SrHfPdAs2 (I-4m2)

SrHfPdAs2 was built from SrTiNiAs2 (I-4m2) by replacing Ti by Hf, then replacing Ni by Pd.

Method
We optimised the atoms and lattice with plane-wave r2SCAN in our DFT code, keeping the symmetry. We then ran PBEsol+SOC (VASP) on the result. For comparison we relaxed it with the hybrid HSE06 (our DFT code) and PBEsol (our DFT code).

Computing times, on virtual CPUs of a shared AMD EPYC server
Method | k-points | One run
r2SCAN (our DFT code) | 9×9×9 | 87 s on 1 CPU
PBEsol (our DFT code) | 9×9×9 | 44 s on 1 CPU
PBEsol+SOC (VASP) | 9×9×9 | not given
r2SCAN+rVV10 (our DFT code) | 9×9×9 | 42 s on 1 CPU
HSE06 (our DFT code) | 9×9×9 | 45 s on 12 CPUs
HISS (our DFT code) | 9×9×9 | 85 s on 12 CPUs
PBEsol+DMFT (w2dynamics) | 10×10×10 | not given
One run is the wall time to compute the 5-atom cell from scratch, at fixed geometry with those k-points, plus any analysis of its bands, orbitals and charges, which differs between methods. DMFT's k-points and times are for primitive cells, which can have fewer atoms, and one run covers its bands and all the iterations of its loop.

A machine-learned potential finds that this structure, once disturbed, distorts and gains at least 6 meV per atom. The density of states is a broadened average over interpolated bands, and can be 20% or more from the value at the Fermi level itself.

Structure
The crystal is tetragonal (I-4m2). Its primitive cell in POSCAR format:
SrHfPdAs2
1.0
0 -4.1264 0
-4.1264 0 0
2.0632 -2.0632 -6.7385
Hf Pd As Sr
1 1 2 1
Direct
0.25 0.25 0.5
0.75 0.75 0.5
0.3715 0.6285 0.257
0.6285 0.3715 0.743
0 0 0

Stability
At 0 K, r2SCAN finds no imaginary vibration at the zone centre, though the machine-learned potential PET-OMat-S finds it unstable, with imaginary vibration in a supercell of 20 atoms (down to 48i cm⁻¹).

Properties
Band gap (eV): r2SCAN gives 0.07, HSE06 gives 0.35, PBEsol gives 0.00, PBEsol+SOC gives 0.00
Formation energy (eV/atom): r2SCAN gives −1.103, HSE06 gives −1.133, PBEsol gives −0.975
Volume per atom (Å³): r2SCAN gives 22.95, HSE06 gives 22.98, PBEsol gives 22.05
Bulk modulus (GPa): PBEsol gives 68
Density of states at E_F (states/eV per atom): PBEsol gives 0.11, PBEsol+SOC gives 0.10
Shear modulus (GPa): PBEsol gives 21
Debye temperature from elasticity (K): PBEsol gives 194
Highest phonon at Γ (cm⁻¹): r2SCAN gives 212, HSE06 gives 214, PBEsol gives 219

VdW-DF2 in the program VASP disagrees on the volume per atom, giving 25.04 Å³. Dynamical mean-field theory (PBEsol+DMFT in w2dynamics; U = 5.1 eV and J = 0.7 eV on Pd d; a static U of 2 eV on As p) describes the paramagnet at 600 K. Such results depend on U and J, and some true Mott insulators stay metals. The paramagnet is a semimetal, or has a gap too narrow to survive at this temperature. It has no large unscreened d moment.